Crystal record: Hf4SnGeSi2O16 (P-4m2)

This crystal was built from Hf2SnSiO8 (I-4m2; itself made from HfSiO4 by substitution) by replacing 50% of the Sn by Ge in an ordered pattern.

PBEsol: plane-wave DFT (Quantum ESPRESSO), gave the structure
HSE06@PBE: hybrid DFT (GPAW), at the PBEsol geometry
SevenNet-l3i5: machine-learned potential, relaxed for itself
r2SCAN: meta-GGA DFT (VASP), at the PBEsol geometry

Computing times, on virtual CPUs of a shared server
Method | k-points | One run
PBEsol (Quantum ESPRESSO) | 3×3×3 | 5.3 min on 8 CPUs
r2SCAN (VASP) | 3×3×3 | not given
HSE06@PBE (GPAW) | 2×2×2 | not given
SevenNet-l3i5 | n/a | 2.3 s on 1 CPU
One run is the wall time to compute the 24-atom cell from scratch, at fixed geometry with those k-points, plus any analysis of its bands, orbitals and charges, which differs between methods.

Band gap (eV): PBEsol gives 3.70, HSE06@PBE gives 5.58, r2SCAN gives 4.36
Formation energy (eV/atom): PBEsol gives −2.918, SevenNet-l3i5 gives −2.813
Volume per atom (Å³): PBEsol gives 11.56, SevenNet-l3i5 gives 11.81
Bulk modulus (GPa): SevenNet-l3i5 gives 201
Harmonic-mean electron mass (m_e): PBEsol gives 0.678, r2SCAN gives 0.720

In PBEsol the gap is direct in this ordered cell; the valence edge is mainly O p; the conduction edge is mainly Sn s and O p.

At 0 K, SevenNet-l3i5 finds no imaginary vibration at the zone centre.

The crystal is tetragonal, P-4m2 (No. 115), with a = 6.665 Å, c = 6.246 Å. Its sites are O 4k (1/2, 0.303, 0.222), 4j (0.188, 0, 0.305), 4j (0, 0.316, 0.064), 4k (0.182, 1/2, 0.417); Si 2g (0, 1/2, 0.238); Ge 1d (0, 0, 1/2); Sn 1b (1/2, 1/2, 0); Hf 1a (0, 0, 0), 1c (1/2, 1/2, 1/2), 2g (1/2, 0, 0.274). Hf has 8 O at 2.05 to 2.44 Å; Si has 4 O at 1.64 to 1.65 Å; Sn has 4 O at 1.91 Å.